Relaxed structures: HfZrTiPd2Ni2As4

In HfZrTiPd2Ni2As4, one As atom in 16 (8-fold site) was replaced by C or Sb. All runs used one cell of 44 atoms, in which the atoms and the lattice relaxed.

HfZrTiPd2Ni2As4 (Pm), relaxed in r2SCAN+rVV10:
{"group": "Pm", "cell": {"a": 6.42, "b": 3.805, "c": 7.349, "beta": 90.66}, "sites": [["As", "1a", 0.2212, 0, 0.3401], ["As", "1a", 0.7015, 0, 0.6031], ["As", "1b", 0.2242, 0.5, 0.7942], ["As", "1b", 0.7097, 0.5, 0.0481], ["Hf", "1a", 0.0011, 0, 0.0007], ["Ni", "1a", 0.0816, 0, 0.6407], ["Ni", "1b", 0.8402, 0.5, 0.7503], ["Pd", "1a", 0.6162, 0, 0.2571], ["Pd", "1b", 0.3173, 0.5, 0.1215], ["Ti", "1b", 0.4373, 0.5, 0.5139], ["Zr", "1b", 0.9262, 0.5, 0.3873]]}

HfZrTiPd2Ni2As4 (Pm), relaxed in HSE06:
{"group": "Pm", "cell": {"a": 6.422, "b": 3.818, "c": 7.342, "beta": 90.75}, "sites": [["As", "1a", 0.2212, 0, 0.339], ["As", "1a", 0.7013, 0, 0.6], ["As", "1b", 0.2228, 0.5, 0.7937], ["As", "1b", 0.7122, 0.5, 0.0525], ["Hf", "1a", 0.0012, 0, 0.998], ["Ni", "1a", 0.0847, 0, 0.6386], ["Ni", "1b", 0.8359, 0.5, 0.7508], ["Pd", "1a", 0.6156, 0, 0.2575], ["Pd", "1b", 0.3175, 0.5, 0.1223], ["Ti", "1b", 0.4366, 0.5, 0.5147], ["Zr", "1b", 0.9275, 0.5, 0.3898]]}

HfZrTiPd2Ni2As4 (Pm), relaxed in HISS:
{"group": "Pm", "cell": {"a": 6.41, "b": 3.808, "c": 7.315, "beta": 90.73}, "sites": [["As", "1a", 0.2215, 0, 0.339], ["As", "1a", 0.7006, 0, 0.6003], ["As", "1b", 0.2206, 0.5, 0.7922], ["As", "1b", 0.7149, 0.5, 0.0538], ["Hf", "1a", 0.0019, 0, 0.997], ["Ni", "1a", 0.0837, 0, 0.638], ["Ni", "1b", 0.8342, 0.5, 0.7514], ["Pd", "1a", 0.6163, 0, 0.2583], ["Pd", "1b", 0.3185, 0.5, 0.1208], ["Ti", "1b", 0.4363, 0.5, 0.5151], ["Zr", "1b", 0.9281, 0.5, 0.3911]]}

C substituting for As (8-fold site) in HfZrTiPd2Ni2As4 (Pm), 1 in 16, relaxed in r2SCAN:
44
Lattice="-6.3206 0 -7.3085 6.5718 0 -7.3867 6.4462 -7.5565 -0.0391" pbc="T T T"
Pd 2.294 -1.886 -13.78
Pd 4.185 -3.764 -12.787
As 1.64 -3.777 -12.17
As 1.605 0 -12.212
Zr 6.172 -5.632 -11.884
Zr -0.274 -1.925 -11.845
Ti 3.017 -5.654 -10.894
Ti 3.15 -1.625 -10.846
As 4.717 -3.671 -10.274
As -1.728 0 -10.23
Ni 0.681 -3.798 -9.973
Ni 7.127 -3.759 -10.012
Ni 0.711 0 -9.995
Ni 5.403 -1.481 -9.353
Ni 5.564 -5.622 -9.226
Ni -0.882 -1.935 -9.187
As 1.557 -5.665 -8.854
As 8.034 -5.667 -8.907
As 1.588 -1.89 -8.868
Hf 6.567 -3.763 -7.381
Hf 0.128 0 -7.353
Hf 0.121 -3.793 -7.342
Hf -6.301 0 -7.32
As 11.123 -5.684 -7.1
As 4.677 -1.872 -7.06
As 4.689 -5.653 -7.031
As -1.758 -1.904 -6.992
Pd 8.598 -5.644 -6.498
Pd 2.152 -1.913 -6.459
Pd 2.168 -5.671 -6.432
Pd 4.099 0 -5.457
Pd 4.059 -3.793 -5.439
Pd -2.303 0 -5.434
As 1.57 0 -4.881
As 1.515 -3.78 -4.823
Zr 6.051 -5.745 -4.513
Zr -0.395 -1.811 -4.473
Ti 3.024 -5.932 -3.498
Ti 2.891 -1.903 -3.546
C -2.022 0 -3.127
As 4.591 -3.885 -2.926
Ni 0.719 0 -2.694
Ni 5.277 -6.075 -2.005
As 1.431 -1.891 -1.506

C substituting for As (8-fold site) in HfZrTiPd2Ni2As4 (Pm), 1 in 16, relaxed in PBEsol:
44
Lattice="-6.2397 0 -7.2656 6.4981 0 -7.3522 6.3689 -7.5023 -0.0433" pbc="T T T"
Hf 0.259 0 -14.613
Pd 2.272 -1.869 -13.698
Pd 4.135 -3.737 -12.734
As 1.635 -3.743 -12.103
As 1.599 0 -12.15
Zr 6.104 -5.596 -11.836
Zr -0.265 -1.907 -11.793
Ti 2.985 -5.616 -10.844
Ti 3.122 -1.625 -10.807
As 4.668 -3.654 -10.221
As -1.698 0 -10.176
Ni 7.074 -3.731 -9.964
Ni 0.705 -3.771 -9.92
Ni 0.735 0 -9.939
Ni 5.348 -1.522 -9.289
Ni 5.51 -5.584 -9.178
Ni -0.859 -1.918 -9.135
As 7.976 -5.622 -8.853
As 1.565 -5.634 -8.796
As 1.607 -1.881 -8.809
Hf 0.117 -3.775 -7.294
Hf 6.486 -3.728 -7.337
Hf 0.128 0 -7.303
As 10.957 -5.642 -7.078
As 4.612 -5.612 -7.007
As -1.757 -1.891 -6.964
As 4.588 -1.86 -7.035
Pd 8.491 -5.6 -6.451
Pd 2.143 -5.633 -6.389
Pd 2.122 -1.902 -6.407
Pd 4.006 -3.765 -5.425
Pd -2.292 0 -5.422
Pd 4.036 0 -5.442
As 1.506 -3.759 -4.794
As 1.551 0 -4.85
Zr 5.973 -5.705 -4.5
Zr -0.396 -1.798 -4.457
Ti 2.993 -5.878 -3.498
Ti 2.856 -1.886 -3.535
C -1.909 0 -3.16
As 4.539 -3.849 -2.912
Ni 0.671 0 -2.675
Ni 5.219 -5.98 -1.98
As 1.436 -1.868 -1.487

C substituting for As (8-fold site) in HfZrTiPd2Ni2As4 (Pm), 1 in 16, relaxed in r2SCAN+rVV10:
44
Lattice="-6.2869 0 -7.2847 6.5455 0 -7.3701 6.4162 -7.5302 -0.0427" pbc="T T T"
Pd 2.291 -1.879 -13.743
Pd 4.172 -3.75 -12.757
As 1.606 0 -12.179
As 1.641 -3.761 -12.136
Zr 6.147 -5.614 -11.859
Zr -0.269 -1.916 -11.816
Ti 3.009 -5.633 -10.864
Ti 3.141 -1.625 -10.821
As 4.7 -3.662 -10.241
As -1.715 0 -10.195
Ni 7.109 -3.747 -9.989
Ni 0.721 0 -9.967
Ni 0.693 -3.783 -9.947
Ni 5.386 -1.496 -9.323
Ni 5.546 -5.603 -9.204
Ni -0.87 -1.927 -9.161
As 8.012 -5.646 -8.883
As 1.561 -5.648 -8.827
As 1.595 -1.884 -8.84
Hf 6.54 -3.747 -7.364
Hf 0.124 -3.783 -7.322
Hf -6.271 0 -7.293
Hf 0.132 0 -7.332
As 11.065 -5.664 -7.094
As 4.648 -1.866 -7.051
As 4.663 -5.633 -7.023
As -1.753 -1.898 -6.98
Pd 8.561 -5.624 -6.48
Pd 2.162 -5.652 -6.415
Pd 2.145 -1.906 -6.438
Pd 4.043 -3.78 -5.429
Pd -2.296 0 -5.426
Pd 4.078 0 -5.447
As 1.563 0 -4.864
As 1.511 -3.769 -4.809
Zr 6.021 -5.724 -4.506
Zr -0.395 -1.806 -4.463
Ti 3.011 -5.905 -3.493
Ti 2.88 -1.897 -3.537
C -1.991 0 -3.126
As 4.57 -3.868 -2.914
Ni 0.704 0 -2.685
Ni 5.257 -6.034 -1.996
As 1.432 -1.882 -1.5

Sb substituting for As (8-fold site) in HfZrTiPd2Ni2As4 (Pm), 1 in 16, relaxed in r2SCAN:
44
Lattice="-6.416 0 -7.4038 6.5147 0 -7.3492 6.4653 -7.6811 0.0273" pbc="T T T"
As 4.72 -5.754 -14.348
Pd 2.141 -1.933 -13.856
Pd 4.08 -3.849 -12.844
As 1.502 -3.864 -12.268
As 1.51 0 -12.253
Zr 6.076 -5.766 -11.864
Zr -0.39 -1.915 -11.892
Ti 2.902 -5.764 -10.967
Ti 2.842 -2.019 -10.986
As 4.605 -3.862 -10.296
As -1.864 0 -10.328
Ni 7.062 -3.853 -10.015
Ni 0.597 -3.828 -10.043
Ni 0.572 0 -10.032
Ni 5.487 -5.772 -9.192
Ni 5.552 -2.006 -9.157
Ni -0.978 -1.91 -9.219
As 7.949 -5.765 -8.875
As 1.519 -5.748 -8.894
As 1.483 -1.916 -8.902
Hf 0.063 -3.824 -7.374
Hf -6.389 0 -7.403
Hf 0.051 0 -7.372
Hf 6.529 -3.857 -7.347
As 4.647 -5.765 -6.98
As -1.818 -1.916 -7.008
As 4.671 -1.927 -6.971
Pd 8.571 -5.782 -6.463
Pd 2.092 -5.748 -6.479
Pd 2.105 -1.899 -6.49
Pd 4.03 -3.832 -5.467
Pd -2.468 0 -5.479
Pd 4.026 0 -5.464
As 1.453 -3.817 -4.892
As 1.45 0 -4.867
Zr 6.023 -5.748 -4.495
Zr -0.442 -1.933 -4.523
Ti 2.793 -5.662 -3.61
Ti 2.853 -1.917 -3.591
As 4.556 -3.819 -2.919
Sb -2.018 0 -2.79
Ni 0.584 0 -2.634
Ni 5.503 -5.675 -1.78
As 1.47 -1.933 -1.518

Sb substituting for As (8-fold site) in HfZrTiPd2Ni2As4 (Pm), 1 in 16, relaxed in PBEsol:
44
Lattice="-6.338 0 -7.3623 6.4391 0 -7.311 6.3885 -7.6327 0.0256" pbc="T T T"
As 4.639 -5.718 -14.283
Pd 2.116 -1.92 -13.764
Pd 4.024 -3.824 -12.788
As 1.489 -3.84 -12.205
As 1.498 0 -12.185
Zr 6.005 -5.728 -11.814
Zr -0.384 -1.904 -11.839
Ti 2.87 -5.726 -10.915
Ti 2.812 -2.007 -10.932
As -1.838 0 -10.276
As 4.555 -3.837 -10.244
Ni 0.616 -3.804 -9.99
Ni 7.004 -3.828 -9.964
Ni 0.591 0 -9.979
Ni -0.965 -1.897 -9.171
Ni 5.423 -5.736 -9.145
Ni 5.491 -1.994 -9.11
As 1.527 -5.711 -8.832
As 7.879 -5.729 -8.814
As 1.491 -1.903 -8.84
Hf -6.316 0 -7.35
Hf 0.058 -3.798 -7.323
Hf 6.447 -3.835 -7.298
Hf 0.046 0 -7.321
As 4.563 -5.729 -6.954
As -1.825 -1.903 -6.98
As 4.588 -1.915 -6.946
Pd 2.065 -5.713 -6.427
Pd 8.468 -5.746 -6.413
Pd 2.08 -1.887 -6.438
Pd 3.974 -3.808 -5.451
Pd -2.445 0 -5.458
Pd 3.971 0 -5.447
As 1.438 -3.792 -4.868
As 1.436 0 -4.842
Zr 5.949 -5.713 -4.482
Zr -0.439 -1.919 -4.507
Ti 2.761 -5.626 -3.595
Ti 2.82 -1.907 -3.578
As 4.504 -3.795 -2.908
Sb -2.002 0 -2.769
Ni 0.601 0 -2.621
Ni 5.441 -5.639 -1.773
As 1.477 -1.922 -1.495

Sb substituting for As (8-fold site) in HfZrTiPd2Ni2As4 (Pm), 1 in 16, relaxed in r2SCAN+rVV10:
44
Lattice="-6.3863 0 -7.3818 6.4875 0 -7.3299 6.4369 -7.6531 0.026" pbc="T T T"
As 4.694 -5.733 -14.316
Pd 2.136 -1.926 -13.815
Pd 4.062 -3.835 -12.812
As 1.498 -3.851 -12.234
As 1.506 0 -12.217
Zr -0.388 -1.909 -11.862
Zr 6.048 -5.744 -11.836
Ti 2.833 -2.011 -10.956
Ti 2.892 -5.743 -10.938
As 4.584 -3.848 -10.263
As -1.856 0 -10.294
Ni 0.602 -3.814 -10.015
Ni 7.039 -3.839 -9.989
Ni 0.576 0 -10.004
Ni 5.464 -5.75 -9.167
Ni -0.973 -1.903 -9.193
Ni 5.53 -1.999 -9.133
As 1.523 -5.726 -8.865
As 1.487 -1.909 -8.874
As 7.924 -5.744 -8.848
Hf 0.065 -3.809 -7.352
Hf -6.358 0 -7.379
Hf 6.502 -3.844 -7.326
Hf 0.052 0 -7.349
As 4.619 -5.745 -6.969
As -1.818 -1.908 -6.995
As 4.644 -1.921 -6.96
Pd 2.086 -5.727 -6.459
Pd 2.1 -1.892 -6.471
Pd 8.537 -5.761 -6.445
Pd 4.011 -3.819 -5.456
Pd -2.457 0 -5.464
Pd 4.007 0 -5.453
As 1.447 -3.802 -4.878
As 1.445 0 -4.853
Zr 5.994 -5.728 -4.486
Zr -0.443 -1.925 -4.512
Ti 2.783 -5.642 -3.6
Ti 2.841 -1.91 -3.582
As 4.533 -3.805 -2.907
Sb -2.011 0 -2.774
Ni 0.587 0 -2.627
Ni 5.479 -5.654 -1.777
As 1.472 -1.927 -1.51

Sb substituting for As (8-fold site) in HfZrTiPd2Ni2As4 (Pm), 1 in 16, relaxed in HSE06:
44
Lattice="-6.3829 0 -7.3737 6.4931 0 -7.3297 6.438 -7.6785 0.022" pbc="T T T"
As 4.719 -5.753 -14.282
Pd 2.147 -1.931 -13.805
Pd 4.068 -3.847 -12.803
As 1.507 -3.859 -12.234
As 1.514 0 -12.218
Zr 6.063 -5.767 -11.815
Zr -0.375 -1.912 -11.837
Ti 2.894 -5.764 -10.929
Ti 2.837 -2.017 -10.946
As 4.587 -3.865 -10.282
As -1.853 0 -10.308
Ni 7.064 -3.85 -10
Ni 0.626 -3.828 -10.022
Ni 0.602 0 -10.012
Ni 5.444 -5.771 -9.16
Ni -0.994 -1.907 -9.182
Ni 5.506 -2.013 -9.13
As 7.923 -5.763 -8.852
As 1.518 -5.746 -8.868
As 1.485 -1.915 -8.874
Hf 0.071 -3.822 -7.363
Hf -6.354 0 -7.387
Hf 0.057 0 -7.361
Hf 6.509 -3.856 -7.341
As -1.798 -1.915 -6.958
As 4.64 -5.764 -6.936
As 4.664 -1.926 -6.931
Pd 2.092 -5.747 -6.454
Pd 2.105 -1.901 -6.463
Pd 8.543 -5.777 -6.441
Pd 4.013 -3.831 -5.452
Pd -2.456 0 -5.456
Pd 4.008 0 -5.449
As 1.452 -3.819 -4.882
As 1.446 0 -4.861
Zr 6.009 -5.742 -4.47
Zr -0.429 -1.937 -4.492
Ti 2.782 -5.661 -3.595
Ti 2.839 -1.915 -3.578
As 4.531 -3.814 -2.931
Sb -2.005 0 -2.79
Ni 0.605 0 -2.641
Ni 5.451 -5.665 -1.779
As 1.463 -1.932 -1.516

Sb substituting for As (8-fold site) in HfZrTiPd2Ni2As4 (Pm), 1 in 16, relaxed in HISS:
44
Lattice="-6.3694 0 -7.3417 6.4878 0 -7.3052 6.4286 -7.6564 0.0182" pbc="T T T"
As 4.737 -5.736 -14.223
Pd 2.157 -1.925 -13.76
Pd 4.07 -3.837 -12.753
As 1.513 -3.847 -12.185
As 1.519 0 -12.171
Zr 6.063 -5.751 -11.765
Zr -0.365 -1.905 -11.783
Ti 2.895 -5.749 -10.881
Ti 2.836 -2.012 -10.898
As -1.845 0 -10.269
As 4.584 -3.855 -10.248
Ni 0.627 -3.816 -9.987
Ni 7.055 -3.84 -9.969
Ni 0.602 0 -9.977
Ni 5.432 -5.755 -9.125
Ni 5.492 -2.008 -9.097
Ni -0.997 -1.902 -9.143
As 1.506 -5.73 -8.843
As 7.904 -5.748 -8.83
As 1.475 -1.909 -8.848
Hf -6.337 0 -7.364
Hf 0.08 -3.812 -7.344
Hf 6.508 -3.845 -7.325
Hf 0.065 0 -7.342
As 4.655 -5.746 -6.904
As -1.773 -1.91 -6.922
As 4.678 -1.92 -6.9
Pd 8.539 -5.76 -6.427
Pd 2.098 -5.731 -6.437
Pd 2.11 -1.897 -6.446
Pd 4.011 -3.82 -5.429
Pd -2.447 0 -5.433
Pd 4.007 0 -5.428
As 1.454 -3.809 -4.861
As 1.448 0 -4.841
Zr -0.422 -1.932 -4.467
Zr 6.007 -5.725 -4.449
Ti 2.776 -5.645 -3.575
Ti 2.835 -1.908 -3.558
As 4.525 -3.802 -2.924
Sb -1.997 0 -2.783
Ni 0.6 0 -2.636
Ni 5.433 -5.648 -1.773
As 1.447 -1.927 -1.519
